Relaxed structures: MgZn7O8

Biaxial strain was applied to MgZn7O8 in the (010) plane. Positive strain is tensile. Indices refer to the conventional cell of the ordered crystal (Pm). On the hexagonal axes of the simpler crystal in which Mg and Zn aren't told apart, (010) is of the type {11-20}. The atoms and the rest of the lattice relaxed, so that the only stress is the imposed one.

MgZn7O8 (Pm), -1.6% biaxial strain in the (010) plane, relaxed in PBE (VASP):
{"group": "Pm", "cell": {"a": 7.641, "b": 3.35, "c": 7.642, "beta": 94.18}, "sites": [["Mg", "1b", 0.8379, 0.5, 0.6675], ["O", "1a", 0.395, 0, 0.7232], ["O", "1a", 0.4728, 0, 0.1446], ["O", "1a", 0.8937, 0, 0.2241], ["O", "1a", 0.9709, 0, 0.6441], ["O", "1b", 0.1424, 0.5, 0.9716], ["O", "1b", 0.2237, 0.5, 0.3942], ["O", "1b", 0.6477, 0.5, 0.4764], ["O", "1b", 0.7242, 0.5, 0.8918], ["Zn", "1a", 0.0853, 0, 0.4181], ["Zn", "1a", 0.1665, 0, 0.8328], ["Zn", "1a", 0.5862, 0, 0.9178], ["Zn", "1a", 0.6655, 0, 0.3367], ["Zn", "1b", 0.3337, 0.5, 0.1653], ["Zn", "1b", 0.4183, 0.5, 0.5846], ["Zn", "1b", 0.915, 0.5, 0.0859]]}

MgZn7O8 (Pm), -0.8% biaxial strain in the (010) plane, relaxed in PBE (VASP):
{"group": "Pm", "cell": {"a": 7.704, "b": 3.321, "c": 7.704, "beta": 94.18}, "sites": [["Mg", "1b", 0.837, 0.5, 0.6672], ["O", "1a", 0.3945, 0, 0.7248], ["O", "1a", 0.4744, 0, 0.1441], ["O", "1a", 0.8933, 0, 0.2257], ["O", "1a", 0.9725, 0, 0.6437], ["O", "1b", 0.142, 0.5, 0.9733], ["O", "1b", 0.2253, 0.5, 0.3937], ["O", "1b", 0.6471, 0.5, 0.4779], ["O", "1b", 0.7258, 0.5, 0.8914], ["Zn", "1a", 0.0844, 0, 0.418], ["Zn", "1a", 0.1664, 0, 0.8318], ["Zn", "1a", 0.5852, 0, 0.9177], ["Zn", "1a", 0.6653, 0, 0.3356], ["Zn", "1b", 0.3327, 0.5, 0.1652], ["Zn", "1b", 0.4181, 0.5, 0.5836], ["Zn", "1b", 0.9149, 0.5, 0.0848]]}

MgZn7O8 (Pm), +0.8% biaxial strain in the (010) plane, relaxed in PBE (VASP):
{"group": "Pm", "cell": {"a": 7.828, "b": 3.266, "c": 7.828, "beta": 94.18}, "sites": [["Mg", "1b", 0.8353, 0.5, 0.667], ["O", "1a", 0.3937, 0, 0.7276], ["O", "1a", 0.4772, 0, 0.1433], ["O", "1a", 0.8926, 0, 0.2285], ["O", "1a", 0.9753, 0, 0.643], ["O", "1b", 0.1415, 0.5, 0.9763], ["O", "1b", 0.228, 0.5, 0.393], ["O", "1b", 0.6461, 0.5, 0.4805], ["O", "1b", 0.7286, 0.5, 0.8908], ["Zn", "1a", 0.0824, 0, 0.418], ["Zn", "1a", 0.1663, 0, 0.8301], ["Zn", "1a", 0.5832, 0, 0.9176], ["Zn", "1a", 0.6652, 0, 0.3335], ["Zn", "1b", 0.3308, 0.5, 0.1653], ["Zn", "1b", 0.4179, 0.5, 0.5816], ["Zn", "1b", 0.9149, 0.5, 0.0828]]}

MgZn7O8 (Pm), +1.6% biaxial strain in the (010) plane, relaxed in PBE (VASP):
{"group": "Pm", "cell": {"a": 7.89, "b": 3.24, "c": 7.89, "beta": 94.18}, "sites": [["Mg", "1b", 0.8345, 0.5, 0.6668], ["O", "1a", 0.3933, 0, 0.7288], ["O", "1a", 0.4784, 0, 0.1429], ["O", "1a", 0.8922, 0, 0.2297], ["O", "1a", 0.9765, 0, 0.6427], ["O", "1b", 0.1413, 0.5, 0.9776], ["O", "1b", 0.2292, 0.5, 0.3927], ["O", "1b", 0.6455, 0.5, 0.4816], ["O", "1b", 0.7298, 0.5, 0.8905], ["Zn", "1a", 0.0816, 0, 0.418], ["Zn", "1a", 0.1663, 0, 0.8293], ["Zn", "1a", 0.5823, 0, 0.9175], ["Zn", "1a", 0.6651, 0, 0.3325], ["Zn", "1b", 0.3301, 0.5, 0.1654], ["Zn", "1b", 0.4178, 0.5, 0.5808], ["Zn", "1b", 0.9149, 0.5, 0.082]]}

MgZn7O8 (Pm), +1.6% biaxial strain in the (010) plane, other dimensions held, relaxed in PBE (VASP):
{"group": "Pm", "cell": {"a": 7.89, "b": 3.292, "c": 7.89, "beta": 94.18}, "sites": [["Mg", "1b", 0.8353, 0.5, 0.6669], ["O", "1a", 0.3937, 0, 0.7275], ["O", "1a", 0.4771, 0, 0.1432], ["O", "1a", 0.8926, 0, 0.2284], ["O", "1a", 0.9754, 0, 0.643], ["O", "1b", 0.1416, 0.5, 0.9762], ["O", "1b", 0.2279, 0.5, 0.393], ["O", "1b", 0.6458, 0.5, 0.4802], ["O", "1b", 0.7285, 0.5, 0.891], ["Zn", "1a", 0.0825, 0, 0.418], ["Zn", "1a", 0.1664, 0, 0.8302], ["Zn", "1a", 0.5832, 0, 0.9176], ["Zn", "1a", 0.6651, 0, 0.3334], ["Zn", "1b", 0.331, 0.5, 0.1654], ["Zn", "1b", 0.4178, 0.5, 0.5817], ["Zn", "1b", 0.9149, 0.5, 0.0829]]}
